Relaxed structures: HfSn3O8

In HfSn3O8, one Sn atom in 9 (site 1 of 3) was replaced by Nb, In or Sb. All runs used one cell of 36 atoms, in which the atoms and the lattice relaxed.

HfSn3O8 (Cm), relaxed in r2SCAN:
{"group": "Cm", "cell": {"a": 15.156, "b": 3.197, "c": 10.647, "beta": 134.53}, "sites": [["Hf", "2a", 0.1631, 0, 0.5127], ["O", "2a", 0.0379, 0.5, 0.3721], ["O", "2a", 0.158, 0, 0.9523], ["O", "2a", 0.1584, 0, 0.7015], ["O", "2a", 0.217, 0, 0.3721], ["O", "2a", 0.284, 0.5, 0.6257], ["O", "2a", 0.3399, 0.5, 0.0484], ["O", "2a", 0.3448, 0.5, 0.3028], ["O", "2a", 0.4608, 0, 0.6237], ["Sn", "2a", 0.1497, 0.5, 0.8198], ["Sn", "2a", 0.3369, 0.5, 0.4866], ["Sn", "2a", 0.3495, 0, 0.1823]]}

HfSn3O8 (Cm), relaxed in PBEsol:
{"group": "Cm", "cell": {"a": 15.157, "b": 3.199, "c": 10.666, "beta": 134.43}, "sites": [["Hf", "2a", 0.1626, 0, 0.5123], ["O", "2a", 0.0383, 0.5, 0.372], ["O", "2a", 0.1573, 0, 0.9522], ["O", "2a", 0.159, 0, 0.7015], ["O", "2a", 0.2166, 0, 0.372], ["O", "2a", 0.283, 0.5, 0.6255], ["O", "2a", 0.3411, 0.5, 0.0485], ["O", "2a", 0.3445, 0.5, 0.3024], ["O", "2a", 0.4609, 0, 0.6242], ["Sn", "2a", 0.1503, 0.5, 0.8202], ["Sn", "2a", 0.337, 0.5, 0.4871], ["Sn", "2a", 0.3494, 0, 0.1821]]}

HfSn3O8 (Cm), relaxed in r2SCAN+D3(BJ):
{"group": "Cm", "cell": {"a": 15.111, "b": 3.193, "c": 10.585, "beta": 134.44}, "sites": [["Hf", "2a", 0.1631, 0, 0.5125], ["O", "2a", 0.0382, 0.5, 0.3712], ["O", "2a", 0.1573, 0, 0.7008], ["O", "2a", 0.158, 0, 0.954], ["O", "2a", 0.2167, 0, 0.3708], ["O", "2a", 0.2844, 0.5, 0.6269], ["O", "2a", 0.3398, 0.5, 0.0468], ["O", "2a", 0.3462, 0.5, 0.3038], ["O", "2a", 0.4605, 0, 0.6244], ["Sn", "2a", 0.1491, 0.5, 0.82], ["Sn", "2a", 0.3368, 0.5, 0.4868], ["Sn", "2a", 0.35, 0, 0.1821]]}

HfSn3O8 (Cm), relaxed in r2SCAN50:
{"group": "Cm", "cell": {"a": 14.945, "b": 3.161, "c": 10.515, "beta": 134.55}, "sites": [["Hf", "2a", 0.1634, 0, 0.8143], ["O", "2a", 0.0369, 0.5, 0.7016], ["O", "2a", 0.1583, 0, 0.614], ["O", "2a", 0.1588, 0, 0.3662], ["O", "2a", 0.2183, 0, 0.0637], ["O", "2a", 0.2854, 0.5, 0.9456], ["O", "2a", 0.3382, 0.5, 0.627], ["O", "2a", 0.3446, 0.5, 0.3863], ["O", "2a", 0.4608, 0, 0.2988], ["Sn", "2a", 0.1493, 0.5, 0.4795], ["Sn", "2a", 0.3373, 0.5, 0.1881], ["Sn", "2a", 0.3487, 0, 0.5149]]}

Nb substituting for Sn (site 1 of 3) in HfSn3O8 (Cm), 1 in 9, relaxed in r2SCAN:
36
Lattice="-0.0372 4.813 7.61 0.0372 4.813 -7.61 -7.5861 4.813 0.0378" pbc="T T T"
Hf -3.671 6.417 -6.168
O -4.716 8.024 -5.325
O -2.229 6.417 -4.684
O -7.155 9.653 -4.732
Sn -6.176 8.013 -3.877
Sn -1.361 4.812 -3.655
Sn -1.361 8.023 -3.655
O -5.277 6.417 -2.894
O -5.299 9.674 -2.902
O -0.379 3.218 -2.775
O -0.329 6.417 -2.829
O -2.857 4.813 -2.261
O -2.857 8.021 -2.261
Sn -3.892 6.417 -1.398
Sn -3.89 9.631 -1.405
O -4.76 4.806 -0.439
O -4.76 8.029 -0.439
O -4.75 11.23 -0.424
O -2.834 3.212 0.449
O -2.834 9.623 0.449
O -2.851 6.417 0.455
Hf -3.689 4.794 1.419
Hf -3.689 8.041 1.419
O -4.829 6.417 2.273
O -4.753 9.624 2.285
O -2.285 4.814 2.921
O -7.193 7.995 2.878
O -2.285 8.021 2.921
O -7.227 11.23 2.855
Nb -6.182 6.417 3.687
Sn -6.213 9.635 3.733
Sn -1.396 6.417 3.957
O -5.336 7.974 4.708
O -0.416 4.803 4.835
O -2.891 6.417 5.352
Sn -3.927 8.017 6.205

Nb substituting for Sn (site 1 of 3) in HfSn3O8 (Cm), 1 in 9, relaxed in PBEsol:
36
Lattice="-0.0559 4.812 7.6384 0.0559 4.812 -7.6384 -7.6145 4.812 0.0563" pbc="T T T"
Hf -3.685 6.416 -6.176
O -4.728 8.028 -5.338
O -2.239 6.416 -4.701
O -7.165 9.679 -4.748
Sn -6.182 8.015 -3.877
Sn -1.367 4.814 -3.661
Sn -1.367 8.018 -3.661
O -5.285 6.416 -2.89
O -0.316 6.416 -2.851
O -5.318 9.719 -2.908
O -0.355 3.231 -2.79
O -2.859 4.808 -2.251
O -2.859 8.024 -2.251
Sn -3.898 6.416 -1.384
Sn -3.896 9.634 -1.397
O -4.777 4.798 -0.427
O -4.777 8.034 -0.427
O -4.767 11.228 -0.407
O -2.851 3.208 0.487
O -2.867 6.416 0.489
O -2.851 9.624 0.487
Hf -3.71 4.79 1.434
Hf -3.71 8.042 1.434
O -4.866 6.416 2.282
O -4.784 9.616 2.3
O -2.303 4.811 2.932
O -7.221 7.965 2.89
O -2.303 8.021 2.932
O -7.258 11.228 2.873
Nb -6.23 6.416 3.673
Sn -6.238 9.628 3.762
Sn -1.403 6.416 3.97
O -5.374 7.925 4.731
O -0.41 4.789 4.849
O -2.888 6.416 5.399
Sn -3.951 8.01 6.241

Nb substituting for Sn (site 1 of 3) in HfSn3O8 (Cm), 1 in 9, relaxed in r2SCAN+D3(BJ):
36
Lattice="-0.0469 4.8064 7.5834 0.0469 4.8064 -7.5834 -7.5533 4.8064 0.0474" pbc="T T T"
Hf -3.646 6.409 -6.144
O -4.691 8.013 -5.307
O -2.216 6.409 -4.656
O -7.127 9.636 -4.718
Sn -6.146 8.001 -3.863
Sn -1.348 4.805 -3.631
Sn -1.348 8.012 -3.631
O -5.246 6.409 -2.887
O -5.269 9.655 -2.895
O -0.364 3.213 -2.752
O -0.314 6.409 -2.807
O -2.839 4.807 -2.242
O -2.839 8.01 -2.242
Sn -3.874 6.409 -1.386
Sn -3.875 9.617 -1.394
O -4.751 4.8 -0.433
O -4.751 8.017 -0.433
O -4.741 11.215 -0.418
O -2.813 3.208 0.449
O -2.813 9.609 0.449
O -2.827 6.409 0.455
Hf -3.674 4.788 1.418
Hf -3.674 8.029 1.418
O -4.811 6.409 2.262
O -4.738 9.611 2.276
O -7.207 11.215 2.845
O -2.281 4.808 2.924
O -7.174 7.988 2.865
O -2.281 8.009 2.924
Nb -6.162 6.409 3.675
Sn -6.193 9.622 3.721
Sn -1.393 6.409 3.955
O -5.316 7.969 4.689
O -0.411 4.798 4.832
O -2.886 6.409 5.344
Sn -3.922 8.007 6.19

Nb substituting for Sn (site 1 of 3) in HfSn3O8 (Cm), 1 in 9, relaxed in HSE06:
36
Lattice="-0.0328 4.8051 7.61 0.0328 4.8051 -7.61 -7.5786 4.8051 0.0333" pbc="T T T"
Hf -3.669 6.407 -6.172
O -4.714 8.01 -5.325
O -2.225 6.407 -4.683
O -7.142 9.646 -4.722
Sn -6.17 8 -3.876
Sn -1.363 4.805 -3.655
Sn -1.363 8.009 -3.655
O -5.277 6.407 -2.893
O -5.298 9.666 -2.903
O -0.385 3.214 -2.789
O -0.334 6.407 -2.837
O -2.858 4.805 -2.263
O -2.858 8.009 -2.263
Sn -3.891 6.407 -1.402
Sn -3.888 9.616 -1.41
O -4.75 4.795 -0.447
O -4.75 8.018 -0.447
O -4.737 11.212 -0.431
O -2.837 3.207 0.443
O -2.859 6.407 0.449
O -2.837 9.607 0.443
Hf -3.687 4.785 1.415
Hf -3.687 8.029 1.415
O -4.824 6.407 2.285
O -4.747 9.609 2.285
O -2.274 4.803 2.917
O -7.175 7.973 2.888
O -2.274 8.01 2.917
O -7.212 11.212 2.865
Nb -6.178 6.407 3.687
Sn -6.203 9.619 3.734
Sn -1.394 6.407 3.952
O -5.331 7.953 4.707
O -0.418 4.795 4.821
O -2.884 6.407 5.35
Sn -3.921 8.002 6.2

In substituting for Sn (site 1 of 3) in HfSn3O8 (Cm), 1 in 9, spin-polarized, relaxed in r2SCAN:
36
Lattice="-0.0457 4.813 7.6123 0.0457 4.813 -7.6123 -7.6176 4.813 0.0459" pbc="T T T"
Hf -3.709 6.417 -6.176
O -4.765 8.034 -5.336
O -2.261 6.417 -4.673
O -7.262 9.619 -4.72
Sn -6.201 8.023 -3.864
Sn -1.396 4.781 -3.685
Sn -1.396 8.054 -3.685
O -5.283 6.417 -2.905
O -5.259 9.543 -2.882
O -0.375 3.209 -2.768
O -0.401 6.417 -2.759
O -2.824 4.821 -2.239
O -2.824 8.014 -2.239
Sn -3.892 6.417 -1.405
Sn -3.895 9.621 -1.395
O -4.76 4.821 -0.441
O -4.76 8.013 -0.441
O -4.782 11.23 -0.448
O -2.826 6.417 0.422
O -2.864 3.191 0.451
O -2.864 9.643 0.451
Hf -3.72 4.823 1.422
Hf -3.72 8.012 1.422
O -4.74 6.417 2.216
O -4.811 9.614 2.277
O -2.297 4.834 2.924
O -7.308 8.028 2.892
O -2.297 8.001 2.924
O -7.254 11.23 2.88
In -6.139 6.417 3.744
Sn -6.247 9.625 3.748
Sn -1.4 6.417 3.974
O -5.305 8.104 4.731
O -0.421 4.813 4.844
O -2.918 6.417 5.347
Sn -3.94 8.026 6.217

In substituting for Sn (site 1 of 3) in HfSn3O8 (Cm), 1 in 9, spin-polarized, relaxed in PBEsol:
36
Lattice="-0.0763 4.8161 7.5738 0.0763 4.8161 -7.5738 -7.6656 4.8161 0.0759" pbc="T T T"
Hf -3.7 6.421 -6.12
O -4.776 8.025 -5.301
O -2.256 6.421 -4.657
O -7.29 9.584 -4.72
Sn -6.238 8.027 -3.838
Sn -1.345 4.808 -3.637
Sn -1.345 8.035 -3.637
O -5.307 6.421 -2.879
O -5.283 9.56 -2.868
O -0.349 3.206 -2.724
O -0.391 6.421 -2.736
O -2.831 4.818 -2.219
O -2.831 8.025 -2.219
Sn -3.888 6.421 -1.398
Sn -3.904 9.627 -1.388
O -4.775 4.833 -0.418
O -4.775 8.01 -0.418
O -4.797 11.238 -0.437
O -2.894 3.208 0.478
O -2.869 6.421 0.469
O -2.894 9.635 0.478
Hf -3.77 4.814 1.475
Hf -3.77 8.029 1.475
O -4.801 6.421 2.228
O -4.853 9.634 2.273
O -2.326 4.827 2.932
O -2.326 8.016 2.932
O -7.367 8.075 2.854
O -7.327 11.238 2.867
In -6.272 6.421 3.735
Sn -6.314 9.632 3.736
Sn -1.413 6.421 3.967
O -5.36 8.099 4.706
O -0.425 4.821 4.849
O -2.938 6.421 5.342
Sn -3.98 8.032 6.186

In substituting for Sn (site 1 of 3) in HfSn3O8 (Cm), 1 in 9, spin-polarized, relaxed in r2SCAN+D3(BJ):
36
Lattice="-0.0597 4.8064 7.588 0.0597 4.8064 -7.588 -7.5868 4.8064 0.0599" pbc="T T T"
Hf -3.682 6.409 -6.15
O -4.741 8.021 -5.319
O -7.233 9.603 -4.704
O -2.247 6.409 -4.643
Sn -6.17 8.011 -3.849
Sn -1.381 4.775 -3.661
Sn -1.381 8.042 -3.661
O -5.249 6.409 -2.897
O -5.226 9.531 -2.875
O -0.357 3.205 -2.747
O -0.382 6.409 -2.739
O -2.803 4.814 -2.217
O -2.803 8.003 -2.217
Sn -3.872 6.409 -1.391
Sn -3.876 9.608 -1.383
O -4.75 4.815 -0.434
O -4.75 8.002 -0.434
O -4.771 11.215 -0.441
O -2.808 6.409 0.43
O -2.844 3.188 0.457
O -2.844 9.629 0.457
Hf -3.709 4.815 1.424
Hf -3.709 8.002 1.424
O -4.733 6.409 2.208
O -4.801 9.602 2.269
O -2.298 4.827 2.93
O -7.293 8.02 2.884
O -2.298 7.99 2.93
O -7.241 11.215 2.875
In -6.127 6.409 3.733
Sn -6.23 9.612 3.739
Sn -1.401 6.409 3.974
O -5.286 8.092 4.713
O -0.417 4.806 4.841
O -2.912 6.409 5.344
Sn -3.936 8.016 6.205

In substituting for Sn (site 1 of 3) in HfSn3O8 (Cm), 1 in 9, spin-polarized, relaxed in HSE06:
36
Lattice="-0.0187 4.808 7.6116 0.0187 4.808 -7.6116 -7.6195 4.808 0.0188" pbc="T T T"
Hf -3.731 6.411 -6.187
O -4.774 8.031 -5.338
O -2.26 6.411 -4.677
O -7.273 9.633 -4.695
Sn -6.221 8.02 -3.876
Sn -1.423 4.758 -3.709
Sn -1.423 8.064 -3.709
O -5.31 6.411 -2.914
O -5.28 9.532 -2.881
O -0.407 3.2 -2.78
O -0.442 6.411 -2.718
O -2.843 4.813 -2.264
O -2.843 8.008 -2.264
Sn -3.907 6.411 -1.432
Sn -3.905 9.613 -1.411
O -4.756 4.816 -0.459
O -4.756 8.005 -0.459
O -4.779 11.219 -0.455
O -2.867 3.183 0.428
O -2.824 6.411 0.382
O -2.867 9.639 0.428
Hf -3.704 4.82 1.392
Hf -3.704 8.001 1.392
O -4.709 6.411 2.196
O -4.793 9.598 2.273
O -2.274 4.837 2.896
O -7.291 7.996 2.916
O -2.274 7.984 2.896
O -7.228 11.219 2.87
In -6.094 6.411 3.722
Sn -6.239 9.609 3.735
Sn -1.386 6.411 3.961
O -5.299 8.097 4.73
O -0.426 4.813 4.831
O -2.915 6.411 5.321
Sn -3.924 8.016 6.201

Sb substituting for Sn (site 1 of 3) in HfSn3O8 (Cm), 1 in 9, relaxed in r2SCAN:
36
Lattice="-0.0541 4.8173 7.6233 0.0541 4.8173 -7.6233 -7.6072 4.8173 0.0545" pbc="T T T"
Hf -3.67 6.423 -6.173
O -4.737 8.028 -5.324
O -7.178 9.683 -4.755
O -2.231 6.423 -4.683
Sn -6.187 8.019 -3.891
Sn -1.374 4.812 -3.659
Sn -1.374 8.034 -3.659
O -5.287 6.423 -2.9
O -5.292 9.666 -2.916
O -0.344 3.225 -2.808
O -0.311 6.423 -2.8
O -2.847 4.823 -2.243
O -2.847 8.023 -2.243
Sn -3.903 6.423 -1.387
Sn -3.875 9.638 -1.389
O -4.769 4.809 -0.429
O -4.769 8.037 -0.429
O -4.753 11.24 -0.425
O -2.851 3.215 0.483
O -2.877 6.423 0.486
O -2.851 9.632 0.483
Hf -3.724 4.806 1.442
Hf -3.724 8.04 1.442
O -4.829 6.423 2.314
O -4.791 9.635 2.299
O -2.295 4.819 2.931
O -7.232 7.98 2.868
O -2.295 8.027 2.931
O -7.256 11.24 2.858
Sb -6.251 6.423 3.733
Sn -6.241 9.645 3.733
Sn -1.407 6.423 3.956
O -5.346 7.997 4.707
O -0.398 4.804 4.816
O -2.887 6.423 5.375
Sn -3.929 8.026 6.234

Sb substituting for Sn (site 1 of 3) in HfSn3O8 (Cm), 1 in 9, relaxed in PBEsol:
36
Lattice="-0.0551 4.8191 7.6274 0.0551 4.8191 -7.6274 -7.6322 4.8191 0.0553" pbc="T T T"
Hf -3.686 6.425 -6.172
O -4.753 8.031 -5.331
O -7.202 9.686 -4.774
O -2.239 6.425 -4.695
Sn -6.209 8.022 -3.893
Sn -1.375 4.814 -3.667
Sn -1.375 8.037 -3.667
O -5.307 6.425 -2.899
O -5.312 9.671 -2.916
O -0.345 3.226 -2.801
O -0.311 6.425 -2.794
O -2.851 4.825 -2.242
O -2.851 8.026 -2.242
Sn -3.911 6.425 -1.385
Sn -3.882 9.641 -1.386
O -4.784 4.81 -0.423
O -4.784 8.041 -0.423
O -4.768 11.245 -0.418
O -2.862 3.215 0.5
O -2.89 6.425 0.502
O -2.862 9.635 0.5
Hf -3.741 4.807 1.447
Hf -3.741 8.044 1.447
O -4.845 6.425 2.309
O -4.808 9.639 2.296
O -7.279 11.245 2.845
O -2.304 4.821 2.923
O -7.257 7.984 2.853
O -2.304 8.03 2.923
Sb -6.274 6.425 3.733
Sn -6.264 9.648 3.734
Sn -1.409 6.425 3.952
O -5.367 7.999 4.712
O -0.4 4.806 4.826
O -2.891 6.425 5.381
Sn -3.937 8.029 6.241

Sb substituting for Sn (site 1 of 3) in HfSn3O8 (Cm), 1 in 9, relaxed in r2SCAN+D3(BJ):
36
Lattice="-0.0516 4.8105 7.5986 0.0516 4.8105 -7.5986 -7.5783 4.8105 0.052" pbc="T T T"
Hf -3.652 6.414 -6.156
O -4.716 8.017 -5.31
O -7.156 9.669 -4.751
O -2.222 6.414 -4.665
Sn -6.165 8.008 -3.883
Sn -1.369 4.805 -3.642
Sn -1.369 8.023 -3.642
O -5.269 6.414 -2.896
O -5.273 9.652 -2.912
O -0.34 3.22 -2.788
O -0.307 6.414 -2.781
O -2.842 4.816 -2.236
O -2.842 8.012 -2.236
Sn -3.894 6.414 -1.382
Sn -3.867 9.624 -1.384
O -4.763 4.802 -0.424
O -4.763 8.026 -0.424
O -4.747 11.225 -0.421
O -2.829 3.21 0.474
O -2.854 6.414 0.476
O -2.829 9.618 0.474
Hf -3.703 4.799 1.435
Hf -3.703 8.029 1.435
O -4.805 6.414 2.302
O -4.768 9.621 2.288
O -7.207 7.969 2.848
O -7.231 11.225 2.839
O -2.283 4.813 2.925
O -2.283 8.015 2.925
Sb -6.227 6.414 3.715
Sn -6.217 9.631 3.715
Sn -1.399 6.414 3.949
O -5.325 7.986 4.687
O -0.392 4.797 4.81
O -2.879 6.414 5.358
Sn -3.919 8.015 6.215

Sb substituting for Sn (site 1 of 3) in HfSn3O8 (Cm), 1 in 9, relaxed in HSE06:
36
Lattice="-0.0251 4.8091 7.6141 0.0251 4.8091 -7.6141 -7.6058 4.8091 0.0254" pbc="T T T"
Hf -3.683 6.412 -6.183
O -4.745 8.014 -5.329
O -7.179 9.665 -4.761
O -2.238 6.412 -4.692
Sn -6.198 8.004 -3.899
Sn -1.388 4.804 -3.665
Sn -1.388 8.02 -3.665
O -5.307 6.412 -2.904
O -5.31 9.642 -2.92
O -0.373 3.219 -2.817
O -0.343 6.412 -2.808
O -2.867 4.815 -2.259
O -2.867 8.009 -2.259
Sn -3.916 6.412 -1.401
Sn -3.89 9.62 -1.404
O -4.766 4.802 -0.44
O -4.766 8.022 -0.44
O -4.749 11.221 -0.44
O -2.852 3.209 0.451
O -2.876 6.412 0.455
O -2.852 9.615 0.451
Hf -3.709 4.799 1.426
Hf -3.709 8.025 1.426
O -4.804 6.412 2.301
O -4.77 9.62 2.285
O -7.23 11.221 2.845
O -2.273 4.811 2.914
O -7.204 7.968 2.853
O -2.273 8.014 2.914
Sb -6.234 6.412 3.717
Sn -6.224 9.629 3.715
Sn -1.394 6.412 3.942
O -5.335 7.991 4.694
O -0.398 4.796 4.797
O -2.88 6.412 5.349
Sn -3.915 8.014 6.21
